Relaxed structures: Sr3V2O8

In Sr3V2O8, one Sr atom in 6 (10-fold site) was replaced by Ti, Nb or Pb. All runs used one cell of 26 atoms, in which the atoms and the lattice relaxed.

Ti substituting for Sr (10-fold site) in Sr3V2O8 (R-3m), 1 in 6, spin-polarized, relaxed in HSE06:
26
Lattice="5.6216 0 0 -2.8108 -4.8685 0 0 -3.2457 -12.9853" pbc="T T T"
Sr 0 -3.246 -12.922
O 0 -6.491 -12.724
V 2.811 -4.868 -11.422
O 2.811 -6.493 -10.865
O 1.404 -4.056 -10.865
O 4.218 -4.056 -10.865
Sr 0 -6.491 -10.311
Ti 0 -3.246 -9.154
O -1.417 -5.673 -8.465
O 1.417 -5.673 -8.465
O 2.811 -3.26 -8.465
V 2.811 -4.868 -7.927
O 0 -3.246 -6.974
Sr 0 -6.491 -6.575
O 2.811 -4.868 -6.256
V 0 -3.246 -5.257
O 0 -4.824 -4.624
O 1.367 -2.457 -4.624
O 4.255 -2.457 -4.624
Sr 2.811 -4.868 -3.942
Sr 2.811 -1.623 -2.578
O -1.394 -4.05 -1.96
O 1.394 -4.05 -1.96
O 0 -1.636 -1.96
V 0 -3.246 -1.405
O 2.811 -1.623 -0.111

Ti substituting for Sr (10-fold site) in Sr3V2O8 (R-3m), 1 in 6, spin-polarized, relaxed in PBEsol:
26
Lattice="5.5863 0 0 -2.7931 -4.8379 0 0 -3.2252 -12.8172" pbc="T T T"
Sr 0 -3.225 -12.763
O 0 -6.45 -12.524
V 2.793 -4.838 -11.187
O 2.793 -6.536 -10.6
O 1.323 -3.989 -10.6
O 4.264 -3.989 -10.6
Sr 0 -6.45 -10.157
Ti 0 -3.225 -9.327
O -1.394 -5.646 -8.371
O 1.394 -5.646 -8.371
O 2.793 -3.222 -8.371
V 2.793 -4.838 -7.829
O 0 -3.225 -6.992
Sr 0 -6.45 -6.501
O 2.793 -4.838 -6.15
V 0 -3.225 -5.248
O 0 -4.804 -4.576
O 1.367 -2.436 -4.576
O 4.219 -2.436 -4.576
Sr 2.793 -4.838 -3.89
Sr 2.793 -1.613 -2.545
O -1.403 -4.035 -1.939
O 1.403 -4.035 -1.939
O 0 -1.605 -1.939
V 0 -3.225 -1.387
O 2.793 -1.613 -0.075

Ti substituting for Sr (10-fold site) in Sr3V2O8 (R-3m), 1 in 6, spin-polarized, relaxed in r2SCAN:
26
Lattice="5.6027 0 0 -2.8013 -4.852 0 0 -3.2347 -12.9696" pbc="T T T"
Sr 0 -3.235 -12.894
O 0 -6.469 -12.697
V 2.801 -4.852 -11.362
O 2.801 -6.504 -10.791
O 1.371 -4.026 -10.791
O 4.232 -4.026 -10.791
Sr 0 -6.469 -10.302
Ti 0 -3.235 -9.226
O -1.402 -5.66 -8.466
O 1.402 -5.66 -8.466
O 2.801 -3.237 -8.466
V 2.801 -4.852 -7.924
O 0 -3.235 -7.031
Sr 0 -6.469 -6.574
O 2.801 -4.852 -6.242
V 0 -3.235 -5.285
O 0 -4.815 -4.626
O 1.369 -2.445 -4.626
O 4.234 -2.445 -4.626
Sr 2.801 -4.852 -3.942
Sr 2.801 -1.617 -2.571
O -1.401 -4.043 -1.966
O 1.401 -4.043 -1.966
O 0 -1.617 -1.966
V 0 -3.235 -1.408
O 2.801 -1.617 -0.086

Ti substituting for Sr (10-fold site) in Sr3V2O8 (R-3m), 1 in 6, spin-polarized, relaxed in r2SCAN+rVV10:
26
Lattice="5.5635 0 0 -2.7817 -4.8181 0 0 -3.2121 -12.9578" pbc="T T T"
Sr 0 -3.212 -12.881
O 0 -6.424 -12.684
V 2.782 -4.818 -11.355
O 2.782 -6.464 -10.774
O 1.357 -3.995 -10.774
O 4.207 -3.995 -10.774
Sr 0 -6.424 -10.301
Ti 0 -3.212 -9.21
O -1.386 -5.624 -8.463
O 1.386 -5.624 -8.463
O 2.782 -3.206 -8.463
V 2.782 -4.818 -7.92
O 0 -3.212 -7.027
Sr 0 -6.424 -6.568
O 2.782 -4.818 -6.236
V 0 -3.212 -5.278
O 0 -4.788 -4.615
O 1.365 -2.424 -4.615
O 4.199 -2.424 -4.615
Sr 2.782 -4.818 -3.942
Sr 2.782 -1.606 -2.567
O -1.397 -4.019 -1.968
O 1.397 -4.019 -1.968
O 0 -1.599 -1.968
V 0 -3.212 -1.408
O 2.782 -1.606 -0.092

Nb substituting for Sr (10-fold site) in Sr3V2O8 (R-3m), 1 in 6, spin-polarized, relaxed in HSE06:
26
Lattice="5.6362 0 0 -2.8181 -4.8811 0 0 -3.2541 -12.9972" pbc="T T T"
Sr 0 -3.254 -12.982
O 0 -6.508 -12.721
V 2.818 -4.881 -11.428
O 2.818 -6.532 -10.873
O 1.388 -4.056 -10.873
O 4.248 -4.056 -10.873
Sr 0 -6.508 -10.291
Nb 0 -3.254 -9.41
O -1.427 -5.684 -8.466
O 1.427 -5.684 -8.466
O 2.818 -3.275 -8.466
V 2.818 -4.881 -7.916
O 0 -3.254 -6.942
Sr 0 -6.508 -6.566
O 2.818 -4.881 -6.247
V 0 -3.254 -5.238
O 0 -4.84 -4.608
O 1.373 -2.461 -4.608
O 4.263 -2.461 -4.608
Sr 2.818 -4.881 -3.943
Sr 2.818 -1.627 -2.596
O -1.395 -4.059 -1.947
O 1.395 -4.059 -1.947
O 0 -1.644 -1.947
V 0 -3.254 -1.393
O 2.818 -1.627 -0.106

Nb substituting for Sr (10-fold site) in Sr3V2O8 (R-3m), 1 in 6, spin-polarized, relaxed in PBEsol (doubtful):
26
Lattice="5.5997 0 0 -2.7999 -4.8495 0 0 -3.233 -12.7705" pbc="T T T"
Sr 0 -3.233 -12.716
O 0 -6.466 -12.485
V 2.8 -4.849 -11.149
O 2.8 -6.551 -10.5
O 1.326 -3.999 -10.5
O 4.273 -3.999 -10.5
Sr 0 -6.466 -10.128
Nb 0 -3.233 -9.18
O -1.392 -5.662 -8.323
O 1.392 -5.662 -8.323
O 2.8 -3.224 -8.323
V 2.8 -4.849 -7.804
O 0 -3.233 -7.102
Sr 0 -6.466 -6.474
O 2.8 -4.849 -6.129
V 0 -3.233 -5.28
O 0 -4.805 -4.592
O 1.361 -2.447 -4.592
O 4.238 -2.447 -4.592
Sr 2.8 -4.849 -3.868
Sr 2.8 -1.616 -2.54
O -1.407 -4.045 -1.943
O 1.407 -4.045 -1.943
O 0 -1.608 -1.943
V 0 -3.233 -1.394
O 2.8 -1.616 -0.08

Nb substituting for Sr (10-fold site) in Sr3V2O8 (R-3m), 1 in 6, spin-polarized, relaxed in r2SCAN:
26
Lattice="5.6255 0 0 -2.8127 -4.8718 0 0 -3.2479 -12.9634" pbc="T T T"
Sr 0 -3.248 -12.921
O 0 -6.496 -12.685
V 2.813 -4.872 -11.351
O 2.813 -6.557 -10.771
O 1.353 -4.029 -10.771
O 4.272 -4.029 -10.771
Sr 0 -6.496 -10.288
Nb 0 -3.248 -9.35
O -1.413 -5.68 -8.453
O 1.413 -5.68 -8.453
O 2.813 -3.255 -8.453
V 2.813 -4.872 -7.903
O 0 -3.248 -7.028
Sr 0 -6.496 -6.561
O 2.813 -4.872 -6.222
V 0 -3.248 -5.276
O 0 -4.831 -4.623
O 1.371 -2.456 -4.623
O 4.255 -2.456 -4.623
Sr 2.813 -4.872 -3.927
Sr 2.813 -1.624 -2.557
O -1.402 -4.057 -1.963
O 1.402 -4.057 -1.963
O 0 -1.629 -1.963
V 0 -3.248 -1.403
O 2.813 -1.624 -0.104

Nb substituting for Sr (10-fold site) in Sr3V2O8 (R-3m), 1 in 6, spin-polarized, relaxed in r2SCAN+rVV10:
26
Lattice="5.5878 0 0 -2.7939 -4.8392 0 0 -3.2261 -12.9544" pbc="T T T"
Sr 0 -3.226 -12.909
O 0 -6.452 -12.675
V 2.794 -4.839 -11.348
O 2.794 -6.517 -10.76
O 1.341 -4 -10.76
O 4.247 -4 -10.76
Sr 0 -6.452 -10.291
Nb 0 -3.226 -9.33
O -1.397 -5.646 -8.452
O 1.397 -5.646 -8.452
O 2.794 -3.227 -8.452
V 2.794 -4.839 -7.899
O 0 -3.226 -7.024
Sr 0 -6.452 -6.555
O 2.794 -4.839 -6.218
V 0 -3.226 -5.268
O 0 -4.805 -4.612
O 1.368 -2.437 -4.612
O 4.22 -2.437 -4.612
Sr 2.794 -4.839 -3.926
Sr 2.794 -1.613 -2.554
O -1.398 -4.033 -1.966
O 1.398 -4.033 -1.966
O 0 -1.612 -1.966
V 0 -3.226 -1.403
O 2.794 -1.613 -0.111

Pb substituting for Sr (10-fold site) in Sr3V2O8 (R-3m), 1 in 6, relaxed in HSE06:
26
Lattice="5.6489 0 0 -2.8245 -4.8921 0 0 -3.2614 -13.3609" pbc="T T T"
O 0 -6.523 -13.139
V 2.824 -4.892 -11.929
O 2.824 -6.499 -11.364
O 1.433 -4.089 -11.364
O 4.216 -4.089 -11.364
Sr 0 -6.523 -10.711
Pb 0 -3.261 -9.309
O -1.431 -5.697 -8.686
O 1.431 -5.697 -8.686
O 2.824 -3.283 -8.686
V 2.824 -4.892 -8.121
O 0 -3.261 -6.898
Sr 2.824 -1.631 -6.676
O 2.824 -4.892 -6.446
V 0 -3.261 -5.218
O 0 -4.868 -4.656
O 1.392 -2.458 -4.656
O 4.257 -2.458 -4.656
Sr 2.824 -4.892 -4.031
Sr 2.824 -1.631 -2.641
O -1.391 -4.065 -2.024
O 1.391 -4.065 -2.024
O 0 -1.655 -2.024
V 0 -3.261 -1.453
O 2.824 -1.631 -0.243
Sr 2.824 -4.892 -0.007

Pb substituting for Sr (10-fold site) in Sr3V2O8 (R-3m), 1 in 6, relaxed in PBEsol:
26
Lattice="5.5892 0 0 -2.7946 -4.8404 0 0 -3.2269 -13.3462" pbc="T T T"
O 0 -6.454 -13.11
V 2.795 -4.84 -11.91
O 2.795 -6.455 -11.337
O 1.397 -4.033 -11.337
O 4.193 -4.033 -11.337
Sr 0 -6.454 -10.7
Pb 0 -3.227 -9.307
O -1.395 -5.648 -8.693
O 1.395 -5.648 -8.693
O 2.795 -3.224 -8.693
V 2.795 -4.84 -8.119
O 0 -3.227 -6.899
Sr 2.795 -1.613 -6.667
O 2.795 -4.84 -6.427
V 0 -3.227 -5.206
O 0 -4.841 -4.633
O 1.398 -2.42 -4.633
O 4.191 -2.42 -4.633
Sr 2.795 -4.84 -4.033
Sr 2.795 -1.613 -2.636
O -1.397 -4.033 -2.035
O 1.397 -4.033 -2.035
O 0 -1.614 -2.035
V 0 -3.227 -1.455
O 2.795 -1.613 -0.254
Sr 2.795 -4.84 -0.011

Pb substituting for Sr (10-fold site) in Sr3V2O8 (R-3m), 1 in 6, relaxed in r2SCAN:
26
Lattice="5.6236 0 0 -2.8118 -4.8702 0 0 -3.2468 -13.4245" pbc="T T T"
O 0 -6.494 -13.197
V 2.812 -4.87 -11.98
O 2.812 -6.484 -11.406
O 1.414 -4.063 -11.406
O 4.209 -4.063 -11.406
Sr 0 -6.494 -10.765
Pb 0 -3.247 -9.354
O -1.413 -5.678 -8.738
O 1.413 -5.678 -8.738
O 2.812 -3.255 -8.738
V 2.812 -4.87 -8.165
O 0 -3.247 -6.936
Sr 2.812 -1.623 -6.708
O 2.812 -4.87 -6.473
V 0 -3.247 -5.241
O 0 -4.86 -4.667
O 1.397 -2.44 -4.667
O 4.226 -2.44 -4.667
Sr 2.812 -4.87 -4.057
Sr 2.812 -1.623 -2.65
O -1.397 -4.053 -2.043
O 1.397 -4.053 -2.043
O 0 -1.634 -2.043
V 0 -3.247 -1.463
O 2.812 -1.623 -0.246
Sr 2.812 -4.87 -0.008

Pb substituting for Sr (10-fold site) in Sr3V2O8 (R-3m), 1 in 6, relaxed in r2SCAN+rVV10:
26
Lattice="5.5855 0 0 -2.7927 -4.8372 0 0 -3.2248 -13.4053" pbc="T T T"
O 0 -6.45 -13.174
V 2.793 -4.837 -11.962
O 2.793 -6.447 -11.385
O 1.399 -4.032 -11.385
O 4.187 -4.032 -11.385
Sr 0 -6.45 -10.752
Pb 0 -3.225 -9.342
O -1.397 -5.643 -8.731
O 1.397 -5.643 -8.731
O 2.793 -3.226 -8.731
V 2.793 -4.837 -8.153
O 0 -3.225 -6.928
Sr 2.793 -1.612 -6.698
O 2.793 -4.837 -6.461
V 0 -3.225 -5.232
O 0 -4.834 -4.656
O 1.394 -2.42 -4.656
O 4.192 -2.42 -4.656
Sr 2.793 -4.837 -4.054
Sr 2.793 -1.612 -2.644
O -1.393 -4.029 -2.045
O 1.393 -4.029 -2.045
O 0 -1.616 -2.045
V 0 -3.225 -1.461
O 2.793 -1.612 -0.248
Sr 2.793 -4.837 -0.009
